Relaxed structures: Ga5PAs2Sb2

In Ga5PAs2Sb2, every Ga atom was replaced by Al or In. Each began in the structure of Ga5PAs2Sb2, and the atoms and the lattice relaxed within its symmetry.

Ga5PAs2Sb2 (R3m), relaxed in PBE (SIESTA):
{"group": "R3m", "cell": {"a": 4.19, "c": 51.31}, "sites": [["As", "3a", 0, 0, 0.0474], ["As", "3a", 0, 0, 0.8503], ["Ga", "3a", 0, 0, 0.1992], ["Ga", "3a", 0, 0, 0.3962], ["Ga", "3a", 0, 0, 0.6048], ["Ga", "3a", 0, 0, 0.8017], ["Ga", "3a", 0, 0, 0.9984], ["P", "3a", 0, 0, 0.6515], ["Sb", "3a", 0, 0, 0.2517], ["Sb", "3a", 0, 0, 0.4487]]}

Al5PAs2Sb2 (R3m), relaxed in PBE (SIESTA):
{"group": "R3m", "cell": {"a": 4.171, "c": 51.233}, "sites": [["Al", "3a", 0, 0, 0.0015], ["Al", "3a", 0, 0, 0.1982], ["Al", "3a", 0, 0, 0.395], ["Al", "3a", 0, 0, 0.604], ["Al", "3a", 0, 0, 0.8009], ["As", "3a", 0, 0, 0.1495], ["As", "3a", 0, 0, 0.9527], ["P", "3a", 0, 0, 0.3482], ["Sb", "3a", 0, 0, 0.5516], ["Sb", "3a", 0, 0, 0.7485]]}

In5PAs2Sb2 (R3m), relaxed in PBEsol (VASP):
{"group": "R3m", "cell": {"a": 4.396, "c": 53.993}, "sites": [["As", "3a", 0, 0, 0.1496], ["As", "3a", 0, 0, 0.9524], ["In", "3a", 0, 0, 0.0015], ["In", "3a", 0, 0, 0.1983], ["In", "3a", 0, 0, 0.3953], ["In", "3a", 0, 0, 0.6037], ["In", "3a", 0, 0, 0.8008], ["P", "3a", 0, 0, 0.3482], ["Sb", "3a", 0, 0, 0.5516], ["Sb", "3a", 0, 0, 0.7487]]}

In5PAs2Sb2 (R3m), relaxed in PBE (SIESTA):
{"group": "R3m", "cell": {"a": 4.483, "c": 55.061}, "sites": [["As", "3a", 0, 0, 0.0476], ["As", "3a", 0, 0, 0.8504], ["In", "3a", 0, 0, 0.1992], ["In", "3a", 0, 0, 0.3964], ["In", "3a", 0, 0, 0.6046], ["In", "3a", 0, 0, 0.8016], ["In", "3a", 0, 0, 0.9986], ["P", "3a", 0, 0, 0.6517], ["Sb", "3a", 0, 0, 0.2514], ["Sb", "3a", 0, 0, 0.4486]]}

Al5PAs2Sb2 (R3m), held on the lattice of Ga5PAs2Sb2, relaxed in PBEsol (VASP):
{"group": "R3m", "cell": {"a": 4.104, "c": 50.307}, "sites": [["Al", "3a", 0, 0, 0.1989], ["Al", "3a", 0, 0, 0.3957], ["Al", "3a", 0, 0, 0.6052], ["Al", "3a", 0, 0, 0.8019], ["Al", "3a", 0, 0, 0.9985], ["As", "3a", 0, 0, 0.0473], ["As", "3a", 0, 0, 0.8506], ["P", "3a", 0, 0, 0.6521], ["Sb", "3a", 0, 0, 0.2514], ["Sb", "3a", 0, 0, 0.4482]]}

Al5PAs2Sb2 (R3m), held on the lattice of Ga5PAs2Sb2, relaxed in PBE (SIESTA):
{"group": "R3m", "cell": {"a": 4.19, "c": 51.31}, "sites": [["Al", "3a", 0, 0, 0.0015], ["Al", "3a", 0, 0, 0.1982], ["Al", "3a", 0, 0, 0.395], ["Al", "3a", 0, 0, 0.604], ["Al", "3a", 0, 0, 0.8009], ["As", "3a", 0, 0, 0.1495], ["As", "3a", 0, 0, 0.9527], ["P", "3a", 0, 0, 0.3482], ["Sb", "3a", 0, 0, 0.5515], ["Sb", "3a", 0, 0, 0.7484]]}
